Cubic CsCuMoS4 from first principles

CsCuMoS4 was derived from CsLiMoO4 (F-43m) by replacing O by S, then replacing Li by Cu.

r2SCAN: meta-GGA DFT (our DFT code), gave the structure
HSEsol: hybrid DFT (our DFT code), at the r2SCAN geometry
PBEsol: plane-wave DFT (our DFT code), relaxed for itself
PET-OMat-S: machine-learned potential, relaxed for itself

Computing times, on virtual CPUs of a shared Intel Xeon (Granite Rapids) server
Method | k-points | One run
r2SCAN (our DFT code) | 6×6×6 | 81 s on 1 CPU
r2SCAN (VASP) | 6×6×6 | not given
PBEsol (our DFT code) | 6×6×6 | 54 s on 1 CPU
SCAN (VASP) | 6×6×6 | not given
HSEsol (our DFT code) | 4×4×4 | 2.8 min on 2 CPUs
PET-OMat-S | n/a | under 1 s on 1 CPU
One run is the wall time to compute the 7-atom cell from scratch, at fixed geometry with those k-points, plus any analysis of its bands, orbitals and charges, which differs between methods.

A machine-learned potential finds that this structure, once disturbed, distorts and gains at least 73 meV per atom. The formation energy's elemental references include the S8 molecule.

The crystal is cubic (F-43m). Its primitive cell in fractional coordinates:
a, b, c = 7.196, 7.196, 7.196 Å; α, β, γ = 60°, 60°, 60°
Cu 0.5 0.5 0.5
S 0.6263 0.6263 0.1212
S 0.6263 0.6263 0.6263
S 0.1212 0.6263 0.6263
S 0.6263 0.1212 0.6263
Mo 0.75 0.75 0.75
Cs 0.25 0.25 0.25

Mo has 4 S at 2.18 Å.

Band gap (eV): r2SCAN gives 1.68, HSEsol gives 2.30, PBEsol gives 1.51
Formation energy (eV/atom): r2SCAN gives −0.724, PBEsol gives −0.561, PET-OMat-S gives −0.589
Volume per atom (Å³): r2SCAN gives 37.64, PBEsol gives 36.94, PET-OMat-S gives 38.65
Harmonic-mean electron mass (m_e): r2SCAN gives 1.095, PBEsol gives 1.084
Highest TO phonon at Γ (cm⁻¹): PBEsol gives 528, PET-OMat-S gives 503

In r2SCAN the gap is direct; the valence edge is mainly S p and Cu d.

At 0 K, PBEsol finds it unstable, with imaginary vibration at the zone centre (down to 80i cm⁻¹).